Relaxed structures: La4LuSc3O12

Shear strain was applied to La4LuSc3O12 between [010] and [100]. The strain is the decrease of the right angle between them, in hundredths of a radian. Indices refer to the conventional cell of the ordered crystal (P-1). Only the atoms relaxed in the strained cells.

La4LuSc3O12 (P-1), relaxed in r2SCAN (VASP):
{"group": "P-1", "cell": {"a": 5.716, "b": 5.866, "c": 8.183, "alpha": 89.84, "beta": 89.9, "gamma": 89.97}, "sites": [["La", "2i", 0.0129, 0.9544, 0.7542], ["La", "2i", 0.4882, 0.4514, 0.754], ["Lu", "1g", 0, 0.5, 0.5], ["O", "2i", 0.1065, 0.4611, 0.2435], ["O", "2i", 0.2028, 0.1924, 0.5588], ["O", "2i", 0.2048, 0.2041, 0.9454], ["O", "2i", 0.2958, 0.7048, 0.9467], ["O", "2i", 0.3099, 0.7026, 0.5583], ["O", "2i", 0.395, 0.9622, 0.2489], ["Sc", "1c", 0, 0.5, 0], ["Sc", "1d", 0.5, 0, 0], ["Sc", "1f", 0.5, 0, 0.5]]}

La4LuSc3O12 (P-1), relaxed in PBEsol (VASP):
{"group": "P-1", "cell": {"a": 5.676, "b": 5.829, "c": 8.124, "alpha": 89.84, "beta": 89.88, "gamma": 89.97}, "sites": [["La", "2i", 0.0138, 0.9531, 0.7544], ["La", "2i", 0.4873, 0.45, 0.7542], ["Lu", "1g", 0, 0.5, 0.5], ["O", "2i", 0.1081, 0.4601, 0.2434], ["O", "2i", 0.2038, 0.1932, 0.5603], ["O", "2i", 0.2051, 0.2042, 0.9447], ["O", "2i", 0.2955, 0.7049, 0.9461], ["O", "2i", 0.3091, 0.7033, 0.5598], ["O", "2i", 0.3936, 0.9613, 0.2489], ["Sc", "1c", 0, 0.5, 0], ["Sc", "1d", 0.5, 0, 0], ["Sc", "1f", 0.5, 0, 0.5]]}

La4LuSc3O12 (P-1), +1.5% shear strain between [010] and [100], relaxed in r2SCAN (VASP):
{"group": "P-1", "cell": {"a": 5.716, "b": 5.866, "c": 8.182, "alpha": 89.84, "beta": 89.9, "gamma": 89.12}, "sites": [["La", "2i", 0.0143, 0.9546, 0.7542], ["La", "2i", 0.4893, 0.4508, 0.7539], ["Lu", "1g", 0, 0.5, 0.5], ["O", "2i", 0.1068, 0.4605, 0.2435], ["O", "2i", 0.2028, 0.1921, 0.5598], ["O", "2i", 0.2047, 0.2041, 0.9446], ["O", "2i", 0.2955, 0.7049, 0.9474], ["O", "2i", 0.3092, 0.7027, 0.5575], ["O", "2i", 0.3948, 0.9631, 0.2489], ["Sc", "1c", 0, 0.5, 0], ["Sc", "1d", 0.5, 0, 0], ["Sc", "1f", 0.5, 0, 0.5]]}

La4LuSc3O12 (P-1), +1.5% shear strain between [010] and [100], relaxed in PBEsol (VASP):
{"group": "P-1", "cell": {"a": 5.676, "b": 5.829, "c": 8.124, "alpha": 89.84, "beta": 89.88, "gamma": 89.11}, "sites": [["La", "2i", 0.015, 0.9534, 0.7545], ["La", "2i", 0.4884, 0.4495, 0.7541], ["Lu", "1g", 0, 0.5, 0.5], ["O", "2i", 0.1083, 0.4593, 0.2434], ["O", "2i", 0.2037, 0.1928, 0.5612], ["O", "2i", 0.205, 0.2042, 0.9439], ["O", "2i", 0.2952, 0.705, 0.9468], ["O", "2i", 0.3086, 0.7034, 0.5589], ["O", "2i", 0.3936, 0.9623, 0.2489], ["Sc", "1c", 0, 0.5, 0], ["Sc", "1d", 0.5, 0, 0], ["Sc", "1f", 0.5, 0, 0.5]]}

La4LuSc3O12 (P-1), +3% shear strain between [010] and [100], relaxed in r2SCAN (VASP):
{"group": "P-1", "cell": {"a": 5.717, "b": 5.866, "c": 8.182, "alpha": 89.83, "beta": 89.89, "gamma": 88.26}, "sites": [["La", "2i", 0.0154, 0.9551, 0.7542], ["La", "2i", 0.4904, 0.4503, 0.7539], ["Lu", "1g", 0, 0.5, 0.5], ["O", "2i", 0.107, 0.4596, 0.2435], ["O", "2i", 0.2028, 0.1917, 0.5609], ["O", "2i", 0.2046, 0.2041, 0.9437], ["O", "2i", 0.2953, 0.705, 0.948], ["O", "2i", 0.3085, 0.7029, 0.5568], ["O", "2i", 0.3947, 0.9639, 0.2489], ["Sc", "1c", 0, 0.5, 0], ["Sc", "1d", 0.5, 0, 0], ["Sc", "1f", 0.5, 0, 0.5]]}

La4LuSc3O12 (P-1), +3% shear strain between [010] and [100], relaxed in PBEsol (VASP):
{"group": "P-1", "cell": {"a": 5.676, "b": 5.83, "c": 8.124, "alpha": 89.84, "beta": 89.87, "gamma": 88.25}, "sites": [["La", "2i", 0.0162, 0.9539, 0.7545], ["La", "2i", 0.4898, 0.4491, 0.7541], ["Lu", "1g", 0, 0.5, 0.5], ["O", "2i", 0.1085, 0.4584, 0.2434], ["O", "2i", 0.2035, 0.1922, 0.5623], ["O", "2i", 0.2049, 0.2042, 0.9429], ["O", "2i", 0.2951, 0.7051, 0.9476], ["O", "2i", 0.3081, 0.7033, 0.5578], ["O", "2i", 0.3935, 0.9633, 0.2489], ["Sc", "1c", 0, 0.5, 0], ["Sc", "1d", 0.5, 0, 0], ["Sc", "1f", 0.5, 0, 0.5]]}

La4LuSc3O12 (P-1), +4.5% shear strain between [010] and [100], relaxed in r2SCAN (VASP):
{"group": "P-1", "cell": {"a": 5.717, "b": 5.867, "c": 8.182, "alpha": 89.83, "beta": 89.89, "gamma": 87.4}, "sites": [["La", "2i", 0.0167, 0.9555, 0.7543], ["La", "2i", 0.4917, 0.4499, 0.7539], ["Lu", "1g", 0, 0.5, 0.5], ["O", "2i", 0.1072, 0.4589, 0.2435], ["O", "2i", 0.2025, 0.1912, 0.5619], ["O", "2i", 0.2044, 0.204, 0.9428], ["O", "2i", 0.2952, 0.7051, 0.9487], ["O", "2i", 0.3081, 0.7028, 0.556], ["O", "2i", 0.3945, 0.9647, 0.2489], ["Sc", "1c", 0, 0.5, 0], ["Sc", "1d", 0.5, 0, 0], ["Sc", "1f", 0.5, 0, 0.5]]}

La4LuSc3O12 (P-1), +4.5% shear strain between [010] and [100], relaxed in PBEsol (VASP):
{"group": "P-1", "cell": {"a": 5.677, "b": 5.83, "c": 8.124, "alpha": 89.84, "beta": 89.87, "gamma": 87.39}, "sites": [["La", "2i", 0.0174, 0.9543, 0.7545], ["La", "2i", 0.4911, 0.4486, 0.7541], ["Lu", "1g", 0, 0.5, 0.5], ["O", "2i", 0.1087, 0.4575, 0.2434], ["O", "2i", 0.2032, 0.1917, 0.5634], ["O", "2i", 0.2046, 0.204, 0.942], ["O", "2i", 0.295, 0.705, 0.9484], ["O", "2i", 0.3077, 0.7033, 0.5568], ["O", "2i", 0.3934, 0.9643, 0.2489], ["Sc", "1c", 0, 0.5, 0], ["Sc", "1d", 0.5, 0, 0], ["Sc", "1f", 0.5, 0, 0.5]]}
